Orthorhombic Ho2GdNi2Ga9 from first principles

The starting structure is that of Ho3Pd2Ga9 (Immm), with the Ho on one of its sites replaced by Gd, and Pd replaced by Ni.

VASP relaxed the atoms and the lattice in PBE+U, with PBE PAW potentials (Ni_pv, Ga_d, Gd, Ho_3), a 520 eV cutoff, Gaussian smearing of 0.1 eV, U = 6 eV on Gd f and 7×7×7 k-points along the computed cell's own vectors. The spins are collinear and spin–orbit coupling is left out, so no moment has an orbital part. An atom's moment is the part within a sphere round it, so the atoms' moments needn't add up to the cell's. In a test, a search of spin orders like the one below ended with antiparallel spins for three in four known antiferromagnets, and with parallel ones for seven in eight ferromagnets.

Computing times, on virtual CPUs of a shared Intel Xeon server
Method | k-points | Work | Runs | Total CPU time
PBE+U (VASP) | 7×7×7 | 1 cell of 14 atoms, relaxed | 6 | 44 h
A total includes any relaxation, mostly from another method's geometry, and further runs for band edges, spin states, other properties or references, whose cells and meshes can differ.

The 4f electrons of Ho are frozen in the core, as in Ho³⁺, so no computed moment includes theirs. By Hund's rules the free ion has 10 μB, from spin and orbit together, and a crystal's field can lower that. The PBE+U formation energy is against the pure elements, each relaxed by the same method, and has no fitted corrections. In a test on known compounds, such values lay typically 0.05 eV per atom from measured enthalpies, and over 0.18 in one case of ten. It doesn't show whether the crystal is stable against other compounds.

The crystal is orthorhombic (Immm). Its 14-atom cell in JSON:
{"lattice_angstrom": [[4.1673, 0.0, 0.0], [-2.0837, 4.9222, 6.0682], [2.0837, -4.9222, 6.0682]], "species": ["Ni", "Ni", "Ga", "Ga", "Ga", "Ga", "Ga", "Ga", "Ga", "Ga", "Ga", "Gd", "Ho", "Ho"], "fractional": [[0.2185, 0.2185, 0.7815], [0.7815, 0.7815, 0.2185], [0.2808, 0.6557, 0.0941], [0.7192, 0.3443, 0.9059], [0.7192, 0.0941, 0.6557], [0.2808, 0.9059, 0.3443], [0.369, 0.5316, 0.7936], [0.631, 0.4684, 0.2064], [0.631, 0.7936, 0.5316], [0.369, 0.2064, 0.4684], [0.5, 0.0, 0.0], [0.0, 0.5, 0.5], [0.0, 0.1802, 0.1802], [0.0, 0.8198, 0.8198]]}

Spin moments in μB, without the 4f electrons of Ho, in the same order of atoms:
PBE+U: 0.00 0.00 0.00 0.00 0.00 0.00 −0.01 −0.01 −0.01 −0.01 0.00 6.93 0.00 0.00

Property | Method and value
Net spin moment of the 14-atom cell, without the 4f electrons of Ho | PBE+U gives 7.22 μB
Formation energy | PBE+U gives −0.555 eV/atom
Volume | PBE+U gives 17.78 Å³ per atom

In PBE+U the state given has parallel spins, and no gap or one of under 0.1 eV. Its spins started with sizes of 1.5 μB on Ni and 7 μB on Gd. The crystal was first relaxed from a start with the spin of Gd opposed to those of the 3d metals, and two other patterns of signs were then tried at that geometry. The first state is the one given. The nearest other had antiparallel spins that cancel, and lay within 1 meV per atom of Gd of it, above or below. So small a difference leaves the true order open. The relaxation kept the symmetry of the atoms and their starting spins. Any distortions of under 0.02 Å were then averaged out.